Mg7ScRh2Ag6 (I4mm)

Mg7ScRh2Ag6 was built from Sc4PdAg3 (P4/mmm) by replacing Pd by Rh, then replacing 87.5% of the Sc by Mg in an ordered pattern.

We optimised the atoms and lattice with plane-wave r2SCAN in our DFT code, keeping the symmetry. For comparison we relaxed it with the hybrid HSE06 (our DFT code) and the machine-learned potential PET-MAD-S 1.6.

Computing times, on virtual CPUs of a shared AMD EPYC server
Method | k-points | One run
r2SCAN (our DFT code) | 7×7×7 | 2.3 min on 2 CPUs
OFR2 (VASP) | 7×7×7 | not given
r2SCAN+rVV10 (our DFT code) | 7×7×7 | 77 s on 2 CPUs
HSE06 (our DFT code) | 7×7×7 | 2.1 min on 16 CPUs
PET-MAD-S 1.6 | n/a | under 1 s on 1 CPU
PBEsol+DMFT (w2dynamics) | 8×8×8 | not given
One run is the wall time to compute the 16-atom cell from scratch, at fixed geometry with those k-points, plus any analysis of its bands, orbitals and charges, which differs between methods. DMFT's k-points and times are for primitive cells, which can have fewer atoms, and one run covers its bands and all the iterations of its loop.

HSE06 tends to make a metal's bands too wide and its moments too large, so a GGA is often nearer to measurement. The density of states is a broadened average over interpolated bands, and can be 20% or more from the value at the Fermi level itself.

Formation energy (eV/atom): r2SCAN gives −0.347, HSE06 gives −0.402, PET-MAD-S 1.6 gives −0.367
Volume per atom (Å³): r2SCAN gives 17.39, HSE06 gives 17.68, PET-MAD-S 1.6 gives 17.27
Bulk modulus (GPa): PET-MAD-S 1.6 gives 78
Density of states within 0.4 eV of E_F (states/eV per atom): r2SCAN gives 0.32, HSE06 gives 0.28

It has no band gap in r2SCAN. It has none in HSE06 either. Dynamical mean-field theory (PBEsol+DMFT in w2dynamics; U = 4.5 eV and J = 0.67 eV on Rh d) describes the paramagnet at 600 K. Such results depend on U and J. The paramagnet is a Fermi liquid. It has a mass enhancement of 1.0 and no large unscreened d moment.

At 0 K, PET-MAD-S 1.6 finds no imaginary vibration in a supercell of 64 atoms. Its r2SCAN energy of mixing from Sc4RhAg3 and Mg4RhAg3 in the P4/mmm structure is −29 meV/atom.

The crystal is tetragonal (I4mm). Its primitive cell in POSCAR format:
Mg7ScRh2Ag6
1.0
-3.2098 3.2098 0
-3.2098 -3.2098 0
3.2098 0 13.5064
Mg Sc Rh Ag
7 1 2 6
Direct
0.0554 0.0554 0.1108
0.4419 0.4419 0.8839
0.9448 0.9448 0.8896
0.1864 0.1864 0.3729
0.6871 0.6871 0.3742
0.3141 0.3141 0.6283
0.8144 0.8144 0.6289
0.5523 0.5523 0.1047
0.9994 0.4994 0.9989
0.4994 0.9994 0.9989
0.2507 0.7507 0.5013
0.7507 0.2507 0.5013
0.1226 0.6226 0.2452
0.6226 0.1226 0.2452
0.379 0.879 0.758
0.879 0.379 0.758